Relaxed structures: IrCoAl2

The outermost plane of Al on both faces of a (110) film of IrCoAl2 was replaced by Ti, Ni or Ag. The film has 16 atoms in its cell. They relaxed, at the in-plane lattice that an earlier step gave it.

A (110) film of IrCoAl2, about 8 Å thick, relaxed in PBEsol:
16
Lattice="4.1283 0 0 0 5.8382 0 0 0 19.1925" pbc="T T F"
Al 0 1.477 6.399
Al 0 4.361 6.399
Ir 2.064 0 6.572
Co 2.064 2.919 6.629
Co 0 0 8.589
Al 2.064 1.449 8.564
Ir 0 2.919 8.578
Al 2.064 4.389 8.564
Ir 2.064 0 10.615
Al 0 1.47 10.628
Co 2.064 2.919 10.603
Al 0 4.369 10.628
Co 0 0 12.564
Ir 0 2.919 12.62
Al 2.064 1.442 12.794
Al 2.064 4.396 12.794

A (110) film of IrCoAl2, about 8 Å thick, with Ti for the outermost Al, relaxed in PBEsol:
16
Lattice="4.1283 0 0 0 5.8382 0 0 0 19.3948" pbc="T T F"
Ti 0 1.473 6.443
Ti 0 4.365 6.443
Ir 2.064 0 6.645
Co 2.064 2.919 6.729
Co 0 0 8.61
Ir 0 2.919 8.617
Al 2.064 1.447 8.674
Al 2.064 4.392 8.674
Al 0 1.472 10.721
Al 0 4.366 10.721
Ir 2.064 0 10.777
Co 2.064 2.919 10.785
Co 0 0 12.666
Ir 0 2.919 12.75
Ti 2.064 1.446 12.952
Ti 2.064 4.392 12.952

A (110) film of IrCoAl2, about 8 Å thick, with Ni for the outermost Al, spin-polarized, relaxed in PBEsol:
16
Lattice="4.1283 0 0 0 5.8382 0 0 0 19.3948" pbc="T T F"
Ni 0 1.339 6.632
Ni 0 4.499 6.632
Ir 2.064 0 6.754
Co 2.064 2.919 6.771
Co 0 0 8.649
Ir 0 2.919 8.558
Al 2.064 1.431 8.716
Al 2.064 4.407 8.716
Al 0 1.488 10.679
Co 2.064 2.919 10.746
Al 0 4.35 10.679
Ir 2.064 0 10.837
Co 0 0 12.624
Ir 0 2.919 12.64
Ni 2.064 1.58 12.763
Ni 2.064 4.258 12.763

A (110) film of IrCoAl2, about 8 Å thick, with Ag for the outermost Al, spin-polarized, relaxed in PBEsol:
16
Lattice="4.1283 0 0 0 5.8382 0 0 0 19.3948" pbc="T T F"
Ag 0 1.497 6.09
Ag 0 4.341 6.09
Ir 2.064 0 6.848
Co 2.064 2.919 6.864
Ir 0 2.919 8.524
Co 0 0 8.556
Al 2.064 1.432 8.814
Al 2.064 4.407 8.814
Al 0 1.487 10.581
Al 0 4.351 10.581
Co 2.064 2.919 10.839
Ir 2.064 0 10.87
Co 0 0 12.531
Ir 0 2.919 12.547
Ag 2.064 1.422 13.305
Ag 2.064 4.416 13.305
